Pd2AuCu (P4/mmm)

Pd2AuCu was derived from Pt2AuCu (P4/mmm) by replacing Pt by Pd.

We optimised the atoms and lattice with plane-wave r2SCAN in our DFT code, keeping the symmetry. For comparison we relaxed it with PBEsol (our DFT code).

Computing times, on virtual CPUs of a shared Intel Xeon server
Method | k-points | One run
r2SCAN (our DFT code) | 13×13×5 | 71 s on 1 CPU
PBEsol (our DFT code) | 13×13×5 | 29 s on 1 CPU
OFR2 (VASP) | 13×13×5 | not given
r2SCAN+D3(BJ) (our DFT code) | 13×13×5 | 26 s on 1 CPU
HSE06 (our DFT code) | 11×11×4 | 38 s on 4 CPUs
One run is the wall time to compute the 4-atom cell from scratch, at fixed geometry with those k-points, plus any analysis of its bands, orbitals and charges, which differs between methods.

The plasma energy is the unscreened one, from the bands' slopes on the Fermi surface, which was sampled on a fine grid of its own, and not on the k-mesh. It is not the plasmon's energy, which is shifted by transitions between bands. Among metals that have been measured, Drude fits to optical data mostly come within 10% of such values for simple and noble metals. They are up to about 40% lower for transition metals and their compounds, and lower still for strongly correlated ones. The mean over directions is a root mean square. Spin-orbit coupling can matter with Au: in tests on metals with 5d elements, it lowered the plasma energy by 5% typically and 17% at most. The resistivity is only the part that phonons cause in a perfect, ordered crystal, by the Boltzmann equation with harmonic phonons and no thermal expansion. In tests, half of 74 compounds measured 1.1 to 2 times r2SCAN's value, or 1.2 to 2.1 times PBEsol's, in part from their defects. A quarter measured more, carbides often several times as much, and a few about a third less than was computed. Spin-orbit coupling is left out, and can matter with Au: in tests with Ta, W, Re, Ir and Pt, leaving it out put the resistivity 4 to 36% low. The mean over directions is the inverse of the mean conductivity, and is near a polycrystal's value.

The crystal is tetragonal, P4/mmm (No. 123), with a = 2.826 Å, c = 7.365 Å. Its sites are Cu 1c (1/2, 1/2, 0); Pd 2g (0, 0, 0.224); Au 1d (1/2, 1/2, 1/2).

At 0 K, r2SCAN finds no imaginary vibration in a supercell of 200 atoms.

Property | Method and value
Formation energy (eV/atom) | r2SCAN gives −0.112, PBEsol gives −0.092
Volume per atom (Å³) | r2SCAN gives 14.70, PBEsol gives 14.35
Resistivity from phonons at 300 K (mean over directions), in μΩ cm | r2SCAN gives 3.06, PBEsol gives 3.05
Drude plasma energy (mean over directions), in eV | r2SCAN gives 6.41, PBEsol gives 6.40

It has no band gap in r2SCAN, and the states at the Fermi level are mainly Pd d. It has none in HSE06 either.